Crystal record: Hf2Ti2Fe3Ir (P4mm)

This crystal was derived from Ti4Fe3Ir (P4/mmm) by making a 2 + 2 superlattice of Ti and Hf (001) planes. Under PBEsol, the cell relaxed in another spin state than its last run found. The relaxed state has a net moment of 0.0 μB per cell, against 0.8, and lies 0.013 eV per cell higher.

PBEsol: plane-wave DFT (VASP), gave the structure
PET-OMat-S: machine-learned potential, relaxed for itself
LDA: plane-wave DFT (our DFT code), relaxed for itself

Computing times, on virtual CPUs of a shared AMD EPYC server
Method | k-points | One run
PBEsol (VASP) | 12×12×3 | not given
LDA (our DFT code) | 12×12×3 | 1.9 min on 1 CPU
r2SCAN (our DFT code) | 12×12×3 | 3.5 min on 1 CPU
PET-OMat-S | n/a | under 1 s on 1 CPU
PBEsol+DMFT (w2dynamics) | 12×12×4 | not given
One run is the wall time to compute the 8-atom cell from scratch, at fixed geometry with those k-points, plus any analysis of its bands, orbitals and charges, which differs between methods. DMFT's k-points and times are for primitive cells, which can have fewer atoms, and one run covers its bands and all the iterations of its loop.

The anisotropy is the energy with the spins across an axis, as a mean over such directions, less that with them along it. Here that axis is the crystal's main axis of symmetry. It is the spin-orbit part alone, with no dipolar or shape energy, for a perfectly ordered crystal at 0 K, from the magnetic force theorem on a finer k-mesh than the one listed (in the first method, 21×21×5). In tests on 17 metals, PBEsol gave the measured sign for 16, but came within a factor of two for only 10. The spins were started parallel, and another order may lie lower.

Tetragonal, P4mm (No. 99), with a = 3.021 Å, c = 12.408 Å
Hf 1a (0, 0, 0.1152), 1a (0, 0, 0.3696)
Ti 1a (0, 0, 0.8731), 1a (0, 0, 0.6435)
Fe 1b (1/2, 1/2, 0.9852), 1b (1/2, 1/2, 0.2433), 1b (1/2, 1/2, 0.7542)
Ir 1b (1/2, 1/2, 0.5158)

Property | PBEsol | PET-OMat-S | LDA
Formation energy (eV/atom) | −0.514 | −0.486 | n/a
Spin moment per atom (μB) | 0.10 | n/a | 0.00
Volume per atom (Å³) | 14.15 | 14.76 | n/a
Magnetocrystalline anisotropy (positive for an easy axis), in meV/atom | −0.002 | n/a | n/a

It has no band gap in PBEsol. With 16×16×4 k-points in place of 12×12×3, PBEsol converged to another spin state. The hybrid HSE06 in our DFT code has no result, as its electronic state failed the program's own checks. Dynamical mean-field theory (PBEsol+DMFT in w2dynamics; U = 6.6 eV and J = 0.82 eV on Fe d; U = 3.7 eV and J = 0.57 eV on Ti d) describes the paramagnet at 600 K. Such results depend on U and J. The paramagnet is a Fermi liquid. It has a mass enhancement of 1.5 and no large unscreened d moment.

At 0 K, PBEsol in our DFT code finds no imaginary vibration at the zone centre.